Computed properties of Ge2SiCAs4O2 (P1)

This crystal was modelled from GeSiAs2O (Cc; itself made from Si2N2O by substitution) by making a 1 + 1 superlattice of Si and C (001) planes (on the ordered crystal's own axes).

We optimised the atoms and lattice with plane-wave PBEsol in VASP. We then ran the hybrid HSE06@PBE (GPAW) on the result. For comparison we relaxed it with the machine-learned potential MACE-MPA-0.

Computing times, on virtual CPUs of a shared server
Method | k-points | One run
PBEsol (VASP) | 4×5×5 | not given
HSE06@PBE (GPAW) | 2×3×3 | 2 min on 2 CPUs
MACE-MPA-0 | n/a | under 1 s on 1 CPU
One run is the wall time to compute the 10-atom cell from scratch, at fixed geometry with those k-points, plus any analysis of its bands, orbitals and charges, which differs between methods.

The HSE06@PBE k-mesh misses a band edge, which was reached by a step of 0.34 eV along the PBEsol bands. The formation energy's elemental references include diamond-cubic C. In PBEsol, the conduction edge lies off the points of symmetry and was only roughly located, which at times puts the electron mass 10% or more off. In PBEsol, the valence edge lies off the points of symmetry and was only roughly located, which at times puts the hole mass 10% or more off.

Property | Method and value
Band gap (eV) | PBEsol gives 0.56, HSE06@PBE gives 1.12
Formation energy (eV/atom) | PBEsol gives −0.229, MACE-MPA-0 gives −0.292
Volume per atom (Å³) | PBEsol gives 18.44, MACE-MPA-0 gives 19.95
Bulk modulus (GPa) | MACE-MPA-0 gives 31
Harmonic-mean electron mass (m_e) | PBEsol gives 0.414
Harmonic-mean hole mass (m_e) | PBEsol gives 0.42

In PBEsol the gap is indirect.

At 0 K, MACE-MPA-0 finds no imaginary vibration in a supercell of 80 atoms.

Triclinic, P1 (No. 1), with a = 5.891 Å, b = 5.917 Å, c = 5.984 Å, α = 90.0°, β = 117.8°, γ = 90.5°
O (0.292, 0.836, 0.225), (0.718, 0.319, 0.716)
C (0.305, 0.751, 0.022)
Si (0.977, 0.250, 0.692)
Ge (0.677, 0.236, 0.991), (0.023, 0.736, 0.309)
As (0.336, 0.401, 0.054), (0.594, 0.822, 0.931), (0.988, 0.841, 0.693), (0.088, 0.322, 0.366)